TiSn2SSe5 (Cm)

The starting structure is that of SnSe2 (P-3m1), with 1/6 of the Se replaced by S and 1/3 of the Sn replaced by Ti in one ordered arrangement.

The geometry is from PBE+D3(BJ) (VASP, 450 eV cutoff) under symmetry constraints.

Computing times, on virtual CPUs of a shared server
Method | k-points | One run
PBE+D3(BJ) (VASP) | 8×5×8 | 2.6 min on 4 CPUs
One run is the wall time to compute the 9-atom cell from scratch, at fixed geometry with those k-points, plus any analysis of its bands, orbitals and charges, which differs between methods.

The density of states is a broadened average over interpolated bands, and can be 20% or more from the value at the Fermi level itself. The formation energy's elemental references include the S8 molecule.

Formation energy (eV/atom): PBE+D3(BJ) gives −0.587
Volume per atom (Å³): PBE+D3(BJ) gives 23.54
Density of states at E_F (states/eV per atom): PBE+D3(BJ) gives 0.25

It has no band gap in PBE+D3(BJ), and the states at the Fermi level are mainly Se p and Ti d.

The crystal is monoclinic (Cm). Its primitive cell in POSCAR format:
TiSn2SSe5
1.0
0 3.6919 0
0.0259 0 5.8177
9.8635 -1.846 0.0404
S Ti Se Sn
1 1 5 2
Direct
0.7777 0.2549 0.5554
0.9996 0.9985 0.9991
0.4486 0.2628 0.8973
0.8959 0.736 0.7919
0.223 0.7253 0.4461
0.104 0.2687 0.2081
0.5501 0.7429 0.1002
0.3338 0.0068 0.6677
0.6672 0.004 0.3343